Relaxed structures: YSc4N5

Films of YSc4N5 with (100) faces were cut to different thicknesses. Each has the bulk's composition, and bare surfaces. Indices refer to the conventional cell of the ordered crystal (C2/m). On the cubic axes of the simpler crystal in which Sc and Y aren't told apart, (100) is of the type {211}. The in-plane lattice was held at the bulk's, and all atoms relaxed.

The (100) surface of YSc4N5 (C2/m), 4.6 Å film, relaxed in PBEsol (Quantum ESPRESSO):
10
Lattice="7.8917 0 0 0 3.2159 0 0 0 16.8054" pbc="T T F"
N 0.193 1.608 6.791
Sc 3.956 1.608 6.87
Sc 1.2 0 7.346
N 4.999 0 7.457
N 2.625 1.608 8.403
Y 6.571 1.608 8.403
N 0.251 0 9.349
Sc 4.051 0 9.459
Sc 1.294 1.608 9.935
N 5.058 1.608 10.014

The (100) surface of YSc4N5 (C2/m), 13.9 Å film, relaxed in PBEsol (Quantum ESPRESSO):
30
Lattice="7.8917 0 0 0 3.2159 0 0 0 26.1037" pbc="T T F"
N 0.393 1.608 6.809
Sc 3.824 1.608 6.826
N 4.915 0 7.359
Sc 1.272 0 7.618
Y 6.615 1.608 8.163
N 2.725 1.608 8.504
N 0.012 0 9.356
Sc 3.927 0 9.441
Sc 1.296 1.608 10.281
N 5.236 1.608 10.305
Sc 6.544 0 11.141
N 2.643 0 11.161
Sc 3.984 1.608 12.15
N 7.815 1.608 12.063
Y 1.305 0 13.052
N 5.251 0 13.052
N 2.686 1.608 14.04
Sc 6.517 1.608 13.954
N 7.858 0 14.943
Sc 3.958 0 14.963
Sc 1.314 1.608 15.823
N 5.265 1.608 15.799
N 2.598 0 16.748
Sc 6.574 0 16.662
N 7.776 1.608 17.599
Y 3.886 1.608 17.94
Sc 1.337 0 18.486
N 5.587 0 18.744
N 2.216 1.608 19.295
Sc 6.677 1.608 19.277

The (100) surface of YSc4N5 (C2/m), 18.6 Å film, relaxed in PBEsol (Quantum ESPRESSO):
40
Lattice="7.8917 0 0 0 3.2159 0 0 0 30.7528" pbc="T T F"
N 0.398 1.608 6.812
Sc 3.827 1.608 6.826
N 4.916 0 7.361
Sc 1.274 0 7.622
Y 6.618 1.608 8.168
N 2.73 1.608 8.506
N 0.01 0 9.356
Sc 3.926 0 9.44
Sc 1.299 1.608 10.288
N 5.243 1.608 10.308
Sc 6.547 0 11.147
N 2.637 0 11.158
Sc 3.99 1.608 12.138
N 7.826 1.608 12.069
N 5.24 0 13.05
Y 1.296 0 13.063
N 2.713 1.608 14.03
Sc 6.537 1.608 13.991
Sc 3.958 0 14.88
N 7.82 0 14.949
N 5.307 1.608 15.803
Sc 1.277 1.608 15.873
N 2.521 0 16.723
Sc 6.589 0 16.762
Y 3.939 1.608 17.69
N 7.887 1.608 17.703
Sc 1.245 0 18.615
N 5.301 0 18.684
N 2.598 1.608 19.595
Sc 6.58 1.608 19.606
N 7.884 0 20.445
Sc 3.936 0 20.464
Sc 1.308 1.608 21.313
N 5.224 1.608 21.396
N 2.505 0 22.246
Y 6.508 0 22.585
Sc 3.96 1.608 23.13
N 0.319 1.608 23.392
Sc 1.408 0 23.926
N 4.837 0 23.941
